Relaxed structures: La4Ir3Cu

One point defect at a time was put into La4Ir3Cu: La vacancy (next to 4 Cu and 3 Ir); La-on-Ir antisite (site 1 of 3); Cu-on-Ir antisite (site 2 of 3). The perfect cell has 32 atoms. Its lattice was held, and the atoms relaxed.

A neutral La vacancy (next to 4 Cu and 3 Ir) in La4Ir3Cu (Pmm2), 32-atom cell, relaxed in r2SCAN:
{"group": "Fmm2", "cell": {"a": 8.719, "b": 16.112, "c": 22.079}, "sites": [["Cu", "16e", 0.2412, 0.1259, 0.463], ["Ir", "4a", 0, 0, 0.1294], ["Ir", "4a", 0, 0, 0.6521], ["Ir", "8b", 0.25, 0.25, 0.2214], ["Ir", "8c", 0, 0.1229, 0.8979], ["Ir", "8c", 0, 0.1333, 0.3931], ["Ir", "8c", 0, 0.2474, 0.1303], ["Ir", "8d", 0.2433, 0, 0.2311], ["La", "4a", 0, 0, 0.9992], ["La", "8b", 0.25, 0.25, 0.3574], ["La", "8c", 0, 0.1244, 0.7537], ["La", "8c", 0, 0.1255, 0.248], ["La", "8c", 0, 0.2464, 0.0009], ["La", "8d", 0.2337, 0, 0.3618], ["La", "16e", 0.238, 0.1218, 0.6144]]}

A neutral La vacancy (next to 4 Cu and 3 Ir) in La4Ir3Cu (Pmm2), 32-atom cell, relaxed in PBEsol:
{"group": "Fmm2", "cell": {"a": 8.655, "b": 15.897, "c": 21.646}, "sites": [["Cu", "16e", 0.2414, 0.1254, 0.4641], ["Ir", "4a", 0, 0, 0.1311], ["Ir", "4a", 0, 0, 0.6505], ["Ir", "8b", 0.25, 0.25, 0.2207], ["Ir", "8c", 0, 0.1224, 0.8967], ["Ir", "8c", 0, 0.1336, 0.3926], ["Ir", "8c", 0, 0.2459, 0.1317], ["Ir", "8d", 0.2424, 0, 0.2298], ["La", "4a", 0, 0, 0.9996], ["La", "8b", 0.25, 0.25, 0.3576], ["La", "8c", 0, 0.1241, 0.754], ["La", "8c", 0, 0.1258, 0.2487], ["La", "8c", 0, 0.2458, 0.0007], ["La", "8d", 0.2336, 0, 0.362], ["La", "16e", 0.2377, 0.1218, 0.6138]]}

A neutral La-on-Ir antisite (site 1 of 3) in La4Ir3Cu (Pmm2), 32-atom cell, relaxed in r2SCAN:
{"group": "Fmm2", "cell": {"a": 8.719, "b": 16.112, "c": 22.079}, "sites": [["Cu", "16e", 0.242, 0.1236, 0.966], ["Ir", "4a", 0, 0, 0.1414], ["Ir", "8b", 0.25, 0.25, 0.2311], ["Ir", "8c", 0, 0.12, 0.3912], ["Ir", "8c", 0, 0.1252, 0.8956], ["Ir", "8c", 0, 0.2276, 0.6302], ["Ir", "8d", 0.2405, 0, 0.718], ["La", "4a", 0, 0, 0.0039], ["La", "4a", 0, 0, 0.4849], ["La", "4a", 0, 0, 0.6356], ["La", "8b", 0.25, 0.25, 0.3618], ["La", "8c", 0, 0.1275, 0.2553], ["La", "8c", 0, 0.1328, 0.7555], ["La", "8c", 0, 0.2374, 0.4971], ["La", "8d", 0.2355, 0, 0.8573], ["La", "16e", 0.2148, 0.1381, 0.1166]]}

A neutral La-on-Ir antisite (site 1 of 3) in La4Ir3Cu (Pmm2), 32-atom cell, relaxed in PBEsol:
{"group": "Fmm2", "cell": {"a": 8.655, "b": 15.897, "c": 21.646}, "sites": [["Cu", "16e", 0.2441, 0.1238, 0.9666], ["Ir", "4a", 0, 0, 0.1413], ["Ir", "8b", 0.25, 0.25, 0.2294], ["Ir", "8c", 0, 0.1213, 0.3911], ["Ir", "8c", 0, 0.1251, 0.8951], ["Ir", "8c", 0, 0.2279, 0.632], ["Ir", "8d", 0.2405, 0, 0.7193], ["La", "4a", 0, 0, 0.003], ["La", "4a", 0, 0, 0.4863], ["La", "4a", 0, 0, 0.6337], ["La", "8b", 0.25, 0.25, 0.3614], ["La", "8c", 0, 0.127, 0.2547], ["La", "8c", 0, 0.1316, 0.7558], ["La", "8c", 0, 0.2398, 0.4976], ["La", "8d", 0.2386, 0, 0.8575], ["La", "16e", 0.2159, 0.1368, 0.1159]]}

A neutral Cu-on-Ir antisite (site 2 of 3) in La4Ir3Cu (Pmm2), 32-atom cell, relaxed in r2SCAN:
{"group": "Fmm2", "cell": {"a": 8.719, "b": 16.112, "c": 22.079}, "sites": [["Cu", "4a", 0, 0, 0.964], ["Cu", "8c", 0, 0.122, 0.217], ["Cu", "8c", 0, 0.1249, 0.7142], ["Ir", "4a", 0, 0, 0.4767], ["Ir", "8b", 0.25, 0.25, 0.3807], ["Ir", "8c", 0, 0.2449, 0.9784], ["Ir", "8d", 0.2429, 0, 0.8875], ["Ir", "16e", 0.2484, 0.1224, 0.1454], ["La", "4a", 0, 0, 0.1114], ["La", "4a", 0, 0, 0.6087], ["La", "8b", 0.25, 0.25, 0.2487], ["La", "8c", 0, 0.1255, 0.3664], ["La", "8c", 0, 0.1288, 0.8645], ["La", "8c", 0, 0.2462, 0.1105], ["La", "8d", 0.2471, 0, 0.7518], ["La", "16e", 0.2409, 0.1287, 0.5]]}

A neutral Cu-on-Ir antisite (site 2 of 3) in La4Ir3Cu (Pmm2), 32-atom cell, relaxed in PBEsol:
{"group": "Fmm2", "cell": {"a": 8.655, "b": 15.897, "c": 21.646}, "sites": [["Cu", "4a", 0, 0, 0.9649], ["Cu", "8c", 0, 0.1222, 0.2175], ["Cu", "8c", 0, 0.1249, 0.7153], ["Ir", "4a", 0, 0, 0.4758], ["Ir", "8b", 0.25, 0.25, 0.3819], ["Ir", "8c", 0, 0.2447, 0.9774], ["Ir", "8d", 0.2433, 0, 0.8877], ["Ir", "16e", 0.2485, 0.1225, 0.1445], ["La", "4a", 0, 0, 0.1111], ["La", "4a", 0, 0, 0.609], ["La", "8b", 0.25, 0.25, 0.2487], ["La", "8c", 0, 0.1254, 0.366], ["La", "8c", 0, 0.1283, 0.864], ["La", "8c", 0, 0.247, 0.1105], ["La", "8d", 0.2473, 0, 0.7516], ["La", "16e", 0.2416, 0.1282, 0.5005]]}
